Relaxed structures: Cu2HgSiS3Se

Films of Cu2HgSiS3Se with (010) faces were cut to different thicknesses. Each has the bulk's composition, and bare surfaces. Indices refer to the conventional cell of the ordered crystal (Cm). On the tetragonal axes of the simpler crystal in which S and Se aren't told apart, (010) is of the type {110}. The in-plane lattice was held at the bulk's, and all atoms relaxed.

Cu2HgSiS3Se (Cm), relaxed in HSE06:
{"group": "Cm", "cell": {"a": 7.854, "b": 7.819, "c": 6.553, "beta": 126.21}, "sites": [["Cu", "4b", 0.4988, 0.2644, 0.0006], ["Hg", "2a", 0.0064, 0.5, 0.5107], ["S", "2a", 0.1049, 0, 0.2658], ["S", "4b", 0.1371, 0.2171, 0.77], ["Se", "2a", 0.1592, 0.5, 0.2476], ["Si", "2a", 0.0195, 0, 0.5222]]}

Cu2HgSiS3Se (Cm), relaxed in r2SCAN+D3(BJ):
{"group": "Cm", "cell": {"a": 7.804, "b": 7.78, "c": 6.448, "beta": 126.6}, "sites": [["Cu", "4b", 0.4982, 0.2648, 0.9997], ["Hg", "2a", 0.0068, 0.5, 0.5125], ["S", "2a", 0.1016, 0, 0.2584], ["S", "4b", 0.1407, 0.2172, 0.7768], ["Se", "2a", 0.1559, 0.5, 0.2414], ["Si", "2a", 0.0197, 0, 0.5222]]}

The (010) surface of Cu2HgSiS3Se (Cm), 3.9 Å film, relaxed in HSE06:
8
Lattice="6.6241 -0.0284 0 -1.8689 6.2829 0 0 0 16.6493" pbc="T T F"
S 2.604 1.453 6.55
Cu 1.719 3.391 7.093
Si 3.239 0.449 8.325
Hg 0.417 1.336 8.325
S 0.438 4.739 8.325
Se 3.445 5.842 8.325
Cu 1.719 3.391 9.556
S 2.604 1.453 10.099

The (010) surface of Cu2HgSiS3Se (Cm), 3.9 Å film, relaxed in PBEsol:
8
Lattice="6.5206 -0.0051 0 -1.818 6.1866 0 0 0 16.6493" pbc="T T F"
S 2.637 1.483 6.519
Cu 1.679 3.323 7.127
Si 3.195 0.476 8.325
Hg 0.357 1.359 8.325
S 0.402 4.66 8.325
Se 3.424 5.689 8.325
Cu 1.679 3.323 9.522
S 2.637 1.483 10.13

The (010) surface of Cu2HgSiS3Se (Cm), 3.9 Å film, relaxed in r2SCAN:
8
Lattice="6.5569 0.0128 0 -1.8111 6.2305 0 0 0 16.6493" pbc="T T F"
S 2.683 1.489 6.526
Cu 1.682 3.324 7.122
Si 3.22 0.476 8.325
Hg 0.304 1.429 8.325
S 0.431 4.706 8.325
Se 3.473 5.775 8.325
Cu 1.682 3.324 9.527
S 2.683 1.489 10.123

The (010) surface of Cu2HgSiS3Se (Cm), 3.9 Å film, relaxed in r2SCAN+D3(BJ):
8
Lattice="6.5197 0.0184 0 -1.7955 6.1932 0 0 0 16.6493" pbc="T T F"
S 2.688 1.489 6.524
Cu 1.672 3.312 7.122
Si 3.204 0.474 8.325
Hg 0.292 1.425 8.325
S 0.408 4.68 8.325
Se 3.463 5.718 8.325
Cu 1.672 3.312 9.528
S 2.688 1.489 10.125

The (010) surface of Cu2HgSiS3Se (Cm), 7.8 Å film, relaxed in HSE06:
16
Lattice="6.6241 -0.0284 0 -1.8689 6.2829 0 0 0 20.5275" pbc="T T F"
S 2.259 0.728 6.385
Cu 1.944 2.729 7.117
Se 5.487 0.54 7.991
Si 3.202 0.185 8.13
S 1.359 4.299 8.479
Hg -0.84 2.932 8.804
S 2.238 1.012 9.909
Cu 0.028 0.219 10.15
Cu 2.405 3.347 10.378
S 4.616 4.139 10.619
Hg 1.538 6.059 11.724
S 5.606 1.143 12.048
Si 5.58 3.312 12.397
Se 1.24 3.696 12.537
Cu 4.322 5.856 13.41
S 4.637 3.855 14.143

The (010) surface of Cu2HgSiS3Se (Cm), 7.8 Å film, relaxed in PBEsol:
16
Lattice="6.5206 -0.0051 0 -1.818 6.1866 0 0 0 20.5275" pbc="T T F"
S 2.145 0.726 6.437
Cu 1.875 2.646 7.3
Se 5.44 0.505 7.952
Si 3.149 0.228 8.178
S 1.39 4.25 8.596
Hg -0.774 2.859 8.788
S 2.198 1.055 9.978
Cu 0.054 0.25 10.089
Cu 2.405 3.341 10.438
S 4.55 4.145 10.549
Hg 1.578 5.95 11.74
S 5.559 1.154 11.931
Si 5.5 3.319 12.349
Se 1.27 3.601 12.576
Cu 4.226 5.737 13.227
S 4.496 3.817 14.091

The (010) surface of Cu2HgSiS3Se (Cm), 7.8 Å film, relaxed in r2SCAN:
16
Lattice="6.5569 0.0128 0 -1.8111 6.2305 0 0 0 20.5275" pbc="T T F"
S 2.229 0.764 6.395
Cu 1.935 2.708 7.223
Se 5.468 0.512 7.972
Si 3.177 0.21 8.141
S 1.367 4.283 8.537
Hg 5.707 2.883 8.785
S 2.221 1.062 9.927
Cu 0.05 0.251 10.136
Cu 2.423 3.373 10.392
S 4.594 4.184 10.601
Hg 1.523 5.992 11.743
S 5.551 1.174 11.99
Si 5.55 3.331 12.387
Se 1.284 3.621 12.556
Cu 4.307 5.83 13.304
S 4.602 3.885 14.132

The (010) surface of Cu2HgSiS3Se (Cm), 7.8 Å film, relaxed in r2SCAN+D3(BJ):
16
Lattice="6.5197 0.0184 0 -1.7955 6.1932 0 0 0 20.5275" pbc="T T F"
S 2.209 0.753 6.399
Cu 1.933 2.694 7.236
Se 5.449 0.505 7.954
Si 3.163 0.209 8.143
S 1.358 4.257 8.556
Hg 5.656 2.865 8.79
S 2.217 1.072 9.926
Cu 0.055 0.264 10.12
Cu 2.417 3.37 10.408
S 4.579 4.178 10.602
Hg 1.498 5.952 11.737
S 5.516 1.17 11.972
Si 5.525 3.315 12.385
Se 1.291 3.593 12.574
Cu 4.295 5.8 13.291
S 4.571 3.859 14.129

The (010) surface of Cu2HgSiS3Se (Cm), 11.6 Å film, relaxed in HSE06:
24
Lattice="6.6241 -0.0284 0 -1.8689 6.2829 0 0 0 24.4058" pbc="T T F"
S 2.256 0.674 6.407
Cu 1.964 2.695 7.052
Se 5.458 0.483 8.052
Si 3.175 0.154 8.177
S 1.335 4.254 8.389
Hg -0.798 2.913 8.698
S 2.213 0.895 9.975
Cu 2.425 3.193 10.141
Cu -0.03 0.191 10.216
S 4.543 4.083 10.523
Hg 3.28 0.117 12.203
S 5.676 1.086 12.203
Si 5.573 3.235 12.203
Se 1.176 3.779 12.203
S 4.543 4.083 13.883
Cu -0.03 0.191 14.189
Cu 2.425 3.193 14.265
S 2.213 0.895 14.431
Hg -0.798 2.913 15.708
S 1.335 4.254 16.017
Si 3.175 0.154 16.229
Se 5.458 0.483 16.354
Cu 1.964 2.695 17.354
S 2.256 0.674 17.998

The (010) surface of Cu2HgSiS3Se (Cm), 11.6 Å film, relaxed in PBEsol:
24
Lattice="6.5206 -0.0051 0 -1.818 6.1866 0 0 0 24.4058" pbc="T T F"
S 2.19 0.687 6.429
Cu 1.95 2.619 7.243
Se 5.419 0.445 8.073
Si 3.122 0.19 8.21
S 1.32 4.201 8.482
Hg -0.79 2.838 8.757
S 2.15 0.921 10.021
Cu 2.426 3.16 10.148
Cu -0.037 0.215 10.239
S 4.457 4.092 10.524
Hg 3.233 0.121 12.203
S 5.628 1.049 12.203
Si 5.502 3.215 12.203
Se 1.225 3.7 12.203
S 4.457 4.092 13.882
Cu -0.037 0.215 14.167
Cu 2.426 3.16 14.258
S 2.15 0.921 14.384
Hg -0.79 2.838 15.649
S 1.32 4.201 15.923
Si 3.122 0.19 16.196
Se 5.419 0.445 16.333
Cu 1.95 2.619 17.163
S 2.19 0.687 17.976

The (010) surface of Cu2HgSiS3Se (Cm), 11.6 Å film, relaxed in r2SCAN:
24
Lattice="6.5569 0.0128 0 -1.8111 6.2305 0 0 0 24.4058" pbc="T T F"
S 2.239 0.715 6.391
Cu 1.961 2.679 7.145
Se 5.432 0.462 8.061
Si 3.14 0.185 8.171
S 1.34 4.242 8.43
Hg -0.793 2.864 8.676
S 2.175 0.929 9.973
Cu 2.438 3.194 10.136
Cu -0.029 0.194 10.231
S 4.505 4.108 10.522
Hg 3.242 0.134 12.203
S 5.655 1.091 12.203
Si 5.539 3.247 12.203
Se 1.214 3.74 12.203
S 4.505 4.108 13.884
Cu -0.029 0.194 14.174
Cu 2.438 3.194 14.269
S 2.175 0.929 14.433
Hg -0.793 2.864 15.73
S 1.34 4.242 15.976
Si 3.14 0.185 16.235
Se 5.432 0.462 16.345
Cu 1.961 2.679 17.261
S 2.239 0.715 18.014

The (010) surface of Cu2HgSiS3Se (Cm), 11.6 Å film, relaxed in r2SCAN+D3(BJ):
24
Lattice="6.5197 0.0184 0 -1.7955 6.1932 0 0 0 24.4058" pbc="T T F"
S 2.22 0.7 6.401
Cu 1.96 2.661 7.159
Se 5.413 0.452 8.061
Si 3.125 0.18 8.18
S 1.328 4.211 8.449
Hg -0.809 2.842 8.697
S 2.169 0.928 9.982
Cu 2.432 3.183 10.15
Cu -0.027 0.208 10.237
S 4.481 4.105 10.529
Hg 3.222 0.141 12.203
S 5.626 1.091 12.203
Si 5.513 3.241 12.203
Se 1.218 3.721 12.203
S 4.481 4.105 13.877
Cu -0.027 0.208 14.169
Cu 2.432 3.183 14.256
S 2.169 0.928 14.424
Hg -0.809 2.842 15.709
S 1.328 4.211 15.957
Si 3.125 0.18 16.226
Se 5.413 0.452 16.345
Cu 1.96 2.661 17.246
S 2.22 0.7 18.005

The (010) surface of Cu2HgSiS3Se (Cm), 15.5 Å film, relaxed in HSE06:
32
Lattice="6.6241 -0.0284 0 -1.8689 6.2829 0 0 0 28.284" pbc="T T F"
S 2.24 0.651 6.38
Cu 1.941 2.666 7.049
Se 5.452 0.472 8.001
Si 3.17 0.124 8.141
S 1.32 4.229 8.392
Hg -0.835 2.886 8.728
S 2.207 0.89 9.931
Cu -0.022 0.167 10.15
Cu 2.428 3.192 10.153
S 4.549 4.072 10.558
Hg 3.289 0.079 12.109
S 5.666 1.059 12.122
Si 5.578 3.204 12.244
Se 1.182 3.752 12.234
S 4.558 4.002 13.941
Cu 0.014 0.069 13.975
S 2.18 0.875 14.343
Cu 2.392 3.197 14.309
Si 3.2 0.077 16.04
Se 5.428 0.596 16.05
Hg -0.958 3.235 16.175
S 1.419 4.214 16.162
S 2.171 0.945 17.726
Cu 0.05 0.065 18.131
Cu 2.356 3.294 18.134
S 4.584 4.018 18.353
Hg 1.543 6.014 19.556
S 5.566 1.073 19.892
Si 5.548 3.251 20.143
Se 1.205 3.627 20.283
Cu 4.318 5.794 21.235
S 4.618 3.778 21.904

The (010) surface of Cu2HgSiS3Se (Cm), 15.5 Å film, relaxed in PBEsol:
32
Lattice="6.5206 -0.0051 0 -1.818 6.1866 0 0 0 28.284" pbc="T T F"
S 2.158 0.664 6.435
Cu 1.912 2.592 7.266
Se 5.408 0.427 8.025
Si 3.114 0.158 8.2
S 1.31 4.175 8.523
Hg -0.817 2.8 8.792
S 2.145 0.922 10.002
Cu -0.025 0.191 10.174
Cu 2.433 3.164 10.202
S 4.471 4.079 10.562
Hg 3.234 0.099 12.149
S 5.617 1.021 12.119
Si 5.507 3.181 12.25
Se 1.229 3.683 12.271
S 4.461 3.99 13.946
Cu 0.021 0.067 13.951
S 2.11 0.899 14.338
Cu 2.372 3.158 14.333
Si 3.156 0.09 16.034
Se 5.398 0.587 16.013
Hg -0.935 3.195 16.135
S 1.447 4.117 16.165
S 2.12 0.988 17.722
Cu 0.081 0.073 18.082
Cu 2.326 3.282 18.11
S 4.496 4.013 18.282
Hg 1.534 5.891 19.492
S 5.479 1.079 19.761
Si 5.465 3.248 20.084
Se 1.239 3.523 20.259
Cu 4.263 5.682 21.018
S 4.509 3.755 21.849

The (010) surface of Cu2HgSiS3Se (Cm), 15.5 Å film, relaxed in r2SCAN:
32
Lattice="6.5569 0.0128 0 -1.8111 6.2305 0 0 0 28.284" pbc="T T F"
S 2.215 0.693 6.371
Cu 1.93 2.651 7.146
Se 5.424 0.445 8.001
Si 3.134 0.154 8.139
S 1.325 4.217 8.442
Hg 5.727 2.844 8.701
S 2.17 0.931 9.932
Cu -0.019 0.177 10.157
Cu 2.442 3.2 10.16
S 4.515 4.1 10.544
Hg 3.253 0.099 12.11
S 5.645 1.065 12.114
Si 5.542 3.217 12.234
Se 1.22 3.715 12.248
S 4.511 4.018 13.929
Cu 0.021 0.062 13.96
Cu 2.394 3.183 14.324
S 2.138 0.897 14.355
Se 5.404 0.607 16.036
Si 3.169 0.095 16.05
Hg -0.931 3.208 16.174
S 1.461 4.174 16.17
S 2.142 0.978 17.74
Cu 0.069 0.078 18.124
Cu 2.354 3.298 18.127
S 4.543 4.052 18.352
Hg 1.543 5.952 19.583
S 5.509 1.108 19.842
Si 5.506 3.276 20.145
Se 1.24 3.554 20.283
Cu 4.303 5.773 21.139
S 4.588 3.815 21.913

The (010) surface of Cu2HgSiS3Se (Cm), 15.5 Å film, relaxed in r2SCAN+D3(BJ):
32
Lattice="6.5197 0.0184 0 -1.7955 6.1932 0 0 0 28.284" pbc="T T F"
S 2.194 0.678 6.392
Cu 1.927 2.633 7.175
Se 5.404 0.435 8.006
Si 3.118 0.148 8.158
S 1.312 4.186 8.476
Hg 5.672 2.823 8.734
S 2.165 0.932 9.95
Cu -0.014 0.187 10.166
Cu 2.435 3.19 10.192
S 4.493 4.096 10.563
Hg 3.232 0.106 12.121
S 5.615 1.064 12.114
Si 5.517 3.207 12.245
Se 1.223 3.696 12.266
S 4.487 4.004 13.935
Cu 0.022 0.065 13.951
S 2.125 0.898 14.349
Cu 2.385 3.171 14.333
Si 3.155 0.101 16.039
Se 5.381 0.609 16.018
Hg -0.926 3.194 16.163
S 1.457 4.151 16.17
S 2.131 0.99 17.721
Cu 0.073 0.084 18.092
Cu 2.348 3.293 18.118
S 4.527 4.037 18.334
Hg 1.515 5.91 19.55
S 5.47 1.098 19.808
Si 5.48 3.254 20.126
Se 1.246 3.522 20.278
Cu 4.289 5.739 21.109
S 4.557 3.783 21.892
